Relaxed structures: Cu4SbAs

In Cu4SbAs, one As atom in 4 was replaced by P, Ga or Ge. All runs used one cell of 24 atoms, in which the atoms and the lattice relaxed.

P substituting for As in Cu4SbAs (P4mm), 1 in 4, relaxed in PBE (VASP):
{"group": "I4mm", "cell": {"a": 7.861, "c": 12.033}, "sites": [["As", "2a", 0, 0, 0.6444], ["As", "4b", 0, 0.5, 0.1465], ["Cu", "2a", 0, 0, 0.3373], ["Cu", "2a", 0, 0, 0.8548], ["Cu", "4b", 0, 0.5, 0.3605], ["Cu", "8c", 0.2499, 0.2499, 0.6391], ["Cu", "8d", 0, 0.2448, 0.0086], ["Cu", "8d", 0, 0.2478, 0.5047], ["P", "2a", 0, 0, 0.1356], ["Sb", "8c", 0.2496, 0.2496, 0.8511]]}

Ga substituting for As in Cu4SbAs (P4mm), 1 in 4, relaxed in PBE (VASP):
{"group": "I4mm", "cell": {"a": 7.842, "c": 12.162}, "sites": [["As", "2a", 0, 0, 0.6453], ["As", "4b", 0, 0.5, 0.1448], ["Cu", "2a", 0, 0, 0.3625], ["Cu", "2a", 0, 0, 0.8584], ["Cu", "4b", 0, 0.5, 0.3561], ["Cu", "8c", 0.2449, 0.2449, 0.1374], ["Cu", "8d", 0, 0.2513, 0.5077], ["Cu", "8d", 0, 0.2514, 0.0022], ["Ga", "2a", 0, 0, 0.1483], ["Sb", "8c", 0.247, 0.247, 0.3487]]}

Ge substituting for As in Cu4SbAs (P4mm), 1 in 4, relaxed in PBE (VASP):
{"group": "I4mm", "cell": {"a": 7.864, "c": 12.101}, "sites": [["As", "2a", 0, 0, 0.6452], ["As", "4b", 0, 0.5, 0.1445], ["Cu", "2a", 0, 0, 0.3583], ["Cu", "2a", 0, 0, 0.8583], ["Cu", "4b", 0, 0.5, 0.3567], ["Cu", "8c", 0.2473, 0.2473, 0.1374], ["Cu", "8d", 0, 0.25, 0.0041], ["Cu", "8d", 0, 0.2502, 0.5061], ["Ge", "2a", 0, 0, 0.1478], ["Sb", "8c", 0.249, 0.249, 0.3494]]}
